Relaxed structures: ZrNb3C2N2

Films of ZrNb3C2N2 with (11-20) faces were cut to different thicknesses. Each has the bulk's composition, and bare surfaces. The in-plane lattice was held at the bulk's, and all atoms relaxed.

The (11-20) surface of ZrNb3C2N2 (P3m1), 4.6 Å film, relaxed in PBEsol (Quantum ESPRESSO):
24
Lattice="10.8396 0 0 0 5.309 0 0 0 16.0659" pbc="T T F"
C 5.359 0.909 6.521
Zr 6.831 2.46 6.471
C 0.004 0.862 6.599
N 8.172 0.909 6.575
N 2.688 0.845 6.661
Nb 1.355 2.359 6.683
Nb 4.011 4.705 6.657
Nb 9.509 4.692 6.665
Nb 4.148 1.862 8.033
Nb 9.486 1.885 8.033
N 2.713 3.491 8.033
N 8.126 3.525 8.033
C 10.837 3.508 8.033
C 5.389 3.552 8.033
Nb 1.325 5.139 8.033
Zr 6.772 5.266 8.033
N 2.688 0.845 9.405
Nb 1.355 2.359 9.383
Nb 4.011 4.705 9.409
Nb 9.509 4.692 9.401
C 0.004 0.862 9.467
C 5.359 0.909 9.545
N 8.172 0.909 9.491
Zr 6.831 2.46 9.595

The (11-20) surface of ZrNb3C2N2 (P3m1), 6.1 Å film, relaxed in PBEsol (Quantum ESPRESSO):
32
Lattice="10.8396 0 0 0 5.309 0 0 0 17.5988" pbc="T T F"
Zr 6.799 2.438 6.419
C 5.37 0.883 6.54
C 0.003 0.892 6.616
N 8.172 0.911 6.617
N 2.695 0.885 6.697
Nb 1.353 2.379 6.692
Nb 4.043 4.683 6.658
Nb 9.511 4.681 6.67
C 5.365 3.538 7.927
N 8.169 3.537 7.936
Nb 4.101 1.83 8.03
Nb 9.496 1.844 8.028
C -0.001 3.529 7.987
N 2.702 3.518 7.999
Nb 1.329 5.211 8.025
Zr 6.771 5.253 8.004
C -0.001 0.874 9.612
N 2.702 0.864 9.6
Nb 1.329 2.557 9.573
Zr 6.771 2.599 9.595
Nb 4.101 4.484 9.569
Nb 9.496 4.499 9.571
C 5.365 0.884 9.672
N 8.169 0.882 9.663
Nb 4.043 2.029 10.941
Nb 9.511 2.027 10.929
N 2.695 3.539 10.902
Nb 1.353 5.033 10.907
C 0.003 3.546 10.983
N 8.172 3.565 10.982
C 5.37 3.538 11.059
Zr 6.799 5.092 11.18

The (11-20) surface of ZrNb3C2N2 (P3m1), 7.7 Å film, relaxed in PBEsol (Quantum ESPRESSO):
40
Lattice="10.8396 0 0 0 5.309 0 0 0 19.1318" pbc="T T F"
Zr 6.793 2.435 6.395
C 5.337 0.888 6.488
C 0.02 0.89 6.628
N 8.186 0.917 6.598
Nb 4.018 4.662 6.634
N 2.687 0.868 6.707
Nb 1.372 2.389 6.691
Nb 9.518 4.683 6.663
C 5.373 3.539 7.908
Nb 4.115 1.805 8.033
Nb 9.502 1.838 8.049
C 0.006 3.532 8.008
N 8.168 3.554 7.96
Zr 6.753 5.284 7.965
N 2.707 3.519 8.073
Nb 1.327 5.226 8.058
N 2.708 0.848 9.566
C 5.357 0.891 9.566
N 8.174 0.912 9.566
C 10.838 0.873 9.566
Nb 1.328 2.573 9.566
Zr 6.76 2.656 9.566
Nb 4.098 4.435 9.566
Nb 9.506 4.471 9.566
Nb 4.115 1.805 11.099
Nb 9.502 1.838 11.082
C 0.006 3.532 11.124
N 2.707 3.519 11.059
Nb 1.327 5.226 11.074
C 5.373 3.539 11.224
N 8.168 3.554 11.172
Zr 6.753 5.284 11.167
N 2.687 0.868 12.424
Nb 1.372 2.389 12.441
C 0.02 0.89 12.503
N 8.186 0.917 12.533
Nb 4.018 4.662 12.498
Nb 9.518 4.683 12.468
C 5.337 0.888 12.644
Zr 6.793 2.435 12.737
